Computed properties of In2Ga3P3Sb2 (R3m)

The starting structure is that of GaP (F-43m), with 2/5 of the Ga replaced by In and 2/5 of the P replaced by Sb in one ordered arrangement.

r2SCAN: meta-GGA DFT, gave the structure
PBEsol: plane-wave DFT, relaxed for itself
MACE-MPA-0: machine-learned potential, relaxed for itself

Computing times, on virtual CPUs of a shared AMD EPYC server
Method | k-points | One run
r2SCAN | 7×7×7 | 2.4 min on 1 CPU
PBEsol | 7×7×7 | 86 s on 1 CPU
r2SCAN+SOC | 7×7×7 | 3.1 min on 2 CPUs
HSE06 | 7×7×7 | 96 s on 12 CPUs
MACE-MPA-0 | n/a | under 1 s on 1 CPU
One run is the wall time to compute the 10-atom cell from scratch, at fixed geometry with those k-points, plus any analysis of its bands, orbitals and charges, which differs between methods.

The formation energy's elemental references include orthorhombic P.

Formation energy (eV/atom): r2SCAN gives −0.265, PBEsol gives −0.142, MACE-MPA-0 gives −0.181
Volume per atom (Å³): r2SCAN gives 25.83, PBEsol gives 25.49, MACE-MPA-0 gives 26.57
Bulk modulus (GPa): MACE-MPA-0 gives 54
Highest TO phonon at Γ (cm⁻¹): r2SCAN gives 360, PBEsol gives 352, MACE-MPA-0 gives 347

It has no band gap in r2SCAN. It has none in HSE06 either. The hybrid PBE0 in a DFT program has no result, as its electronic state failed the program's own checks.

At 0 K, r2SCAN finds no imaginary vibration at the zone centre.

data_In2Ga3P3Sb2
_symmetry_space_group_name_H-M 'R3m'
_symmetry_Int_Tables_number 160
_cell_length_a 4.167
_cell_length_b 4.167
_cell_length_c 51.529
_cell_angle_alpha 90
_cell_angle_beta 90
_cell_angle_gamma 120
loop_
_atom_site_label
_atom_site_fract_x
_atom_site_fract_y
_atom_site_fract_z
P1 0 0 0.8544
P2 0 0 0.2468
P3 0 0 0.6466
Ga1 0 0 0.9928
Ga2 0 0 0.8087
Ga3 0 0 0.2009
In1 0 0 0.4023
In2 0 0 0.5967
Sb1 0 0 0.0443
Sb2 0 0 0.4565